Relaxed structures: NaLiGa8

Films of NaLiGa8 with (010) faces were cut to different thicknesses. Each has the bulk's composition, and bare surfaces. Indices refer to the conventional cell of the ordered crystal (C2/m). On the tetragonal axes of the simpler crystal in which Li and Na aren't told apart, (010) is of the type {100}. The in-plane lattice was held at the bulk's, and all atoms relaxed.

The (010) surface of NaLiGa8 (C2/m), 4.2 Å film, relaxed in PBEsol:
20
Lattice="8.1162 0 0 -4.0379 11.1592 0 0 0 15.0985" pbc="T T F"
Ga 6.096 1.228 6.396
Ga 2.033 1.256 6.421
Ga -2.018 9.932 6.396
Ga 2.045 9.903 6.421
Na 2.039 5.58 6.523
Ga -0.011 2.743 6.619
Ga 4.081 2.724 6.61
Ga -0.003 8.435 6.61
Ga 4.09 8.416 6.619
Li -2.019 5.58 7.122
Li 0 0 7.977
Ga 6.109 2.836 8.48
Ga 2.016 2.856 8.488
Ga -2.03 8.323 8.48
Ga 2.062 8.303 8.488
Na 4.058 0 8.576
Ga 4.064 4.323 8.678
Ga 0.001 4.352 8.702
Ga 0.015 6.836 8.678
Ga 4.077 6.807 8.702

The (010) surface of NaLiGa8 (C2/m), 6.3 Å film, relaxed in PBEsol:
30
Lattice="8.1162 0 0 -4.0379 11.1592 0 0 0 17.197" pbc="T T F"
Ga 6.221 1.192 6.38
Ga 1.838 1.275 6.387
Ga -0.068 2.971 6.402
Ga 4.146 8.188 6.402
Ga 2.24 9.884 6.387
Ga -2.143 9.968 6.38
Na 2.039 5.58 6.473
Ga 4.066 2.577 6.616
Ga 0.012 8.582 6.616
Li -2.019 5.58 7.005
Li 0 0 8.599
Na 4.058 0 8.599
Ga 6.164 2.633 8.599
Ga 1.934 2.681 8.599
Ga 4.07 4.259 8.599
Ga -0.015 4.393 8.599
Ga 4.093 6.766 8.599
Ga 0.009 6.9 8.599
Ga -2.086 8.527 8.599
Ga 2.145 8.478 8.599
Li -2.019 5.58 10.192
Ga 4.066 2.577 10.581
Ga 0.012 8.582 10.581
Na 2.039 5.58 10.724
Ga 6.221 1.192 10.817
Ga 1.838 1.275 10.81
Ga -0.068 2.971 10.795
Ga 4.146 8.188 10.795
Ga 2.24 9.884 10.81
Ga -2.143 9.968 10.817

The (010) surface of NaLiGa8 (C2/m), 8.4 Å film, relaxed in PBEsol:
40
Lattice="8.1162 0 0 -4.0379 11.1592 0 0 0 19.2955" pbc="T T F"
Ga 6.128 1.187 6.372
Ga 1.993 1.269 6.399
Na 2.039 5.58 6.412
Ga 2.086 9.89 6.399
Ga -2.049 9.972 6.372
Ga 4.096 2.689 6.517
Ga -0.037 2.757 6.523
Ga 4.115 8.402 6.523
Ga -0.018 8.47 6.517
Li -2.019 5.58 6.926
Ga 4.106 4.308 8.463
Ga -0.033 4.373 8.469
Ga 4.111 6.786 8.469
Ga -0.028 6.851 8.463
Ga 6.123 2.613 8.611
Ga 2.008 2.695 8.616
Ga -2.045 8.546 8.611
Ga 2.071 8.464 8.616
Li 0 0 8.676
Na 4.058 0 8.662
Li -2.019 5.58 10.62
Na 2.039 5.58 10.633
Ga 4.09 2.885 10.68
Ga -0.026 2.966 10.685
Ga 4.104 8.193 10.685
Ga -0.011 8.275 10.68
Ga 6.13 1.206 10.826
Ga 1.991 1.271 10.833
Ga 2.087 9.888 10.833
Ga -2.052 9.953 10.826
Li 0 0 12.369
Ga 6.134 2.823 12.773
Ga 2.001 2.89 12.779
Ga -2.056 8.336 12.773
Ga 2.077 8.269 12.779
Na 4.058 0 12.884
Ga 4.105 4.31 12.897
Ga -0.03 4.392 12.923
Ga -0.026 6.849 12.897
Ga 4.109 6.767 12.923
